Computed properties of MgZrZn (P4/nmm)

MgZrZn was modelled from MgZrAg (P4/nmm) by replacing Ag by Zn.

Our DFT code relaxed the cell in r2SCAN, with our DFT code's soft PAW datasets, plane waves to 500 eV, Gaussian smearing of 0.1 eV. That geometry also served for mTASK (VASP). A copy was also relaxed with the hybrid HSE06 (our DFT code) and PBEsol (our DFT code).

Computing times, on virtual CPUs of a shared AMD EPYC server
Method | k-points | One run
r2SCAN (our DFT code) | 12×12×4 | 42 s on 1 CPU
PBEsol (our DFT code) | 12×12×4 | 23 s on 1 CPU
mTASK (VASP) | 12×12×4 | not given
TPSS (VASP) | 12×12×4 | not given
HISS (our DFT code) | 10×10×3 | 34 s on 4 CPUs
HSE06 (our DFT code) | 10×10×3 | 37 s on 4 CPUs
One run is the wall time to compute the 6-atom cell from scratch, at fixed geometry with those k-points, plus any analysis of its bands, orbitals and charges, which differs between methods.

HSE06 tends to make a metal's bands too wide and its moments too large, so a GGA is often nearer to measurement. mTASK is a more strongly nonlocal form of the meta-GGA TASK, made for the gaps of low-dimensional materials. The density of states is a broadened average over interpolated bands, and can be 20% or more from the value at the Fermi level itself.

The crystal is tetragonal (P4/nmm). Its primitive cell in extended XYZ format, in Å:
6
Lattice="3.1211 0 0 0 3.1211 0 0 0 12.0129" pbc="T T T"
Mg 1.561 0 1.14
Mg 0 1.561 10.873
Zr 1.561 0 4.832
Zr 0 1.561 7.18
Zn 1.561 0 9.134
Zn 0 1.561 2.879

Property | r2SCAN | HSE06 | PBEsol | mTASK
Formation energy (eV/atom) | −0.145 | −0.125 | −0.133 | n/a
Volume per atom (Å³) | 19.50 | 19.84 | 19.08 | n/a
Bulk modulus (GPa) | 70 | 65 | 70 | n/a
Density of states at E_F (states/eV per atom) | 0.52 | 0.49 | 0.56 | 0.45
Shear modulus (GPa) | 46 | n/a | n/a | n/a
Debye temperature from elasticity (K) | 366 | n/a | n/a | n/a
Highest phonon at Γ (cm⁻¹) | n/a | 232 | 237 | n/a

It has no band gap in r2SCAN, and the states at the Fermi level are mainly Zr d. It has none in HISS or HSE06 either. The machine-learned potential PET-OMat-S has no result, as it relaxes the crystal to another structure.

At 0 K, PBEsol finds no imaginary vibration at the zone centre.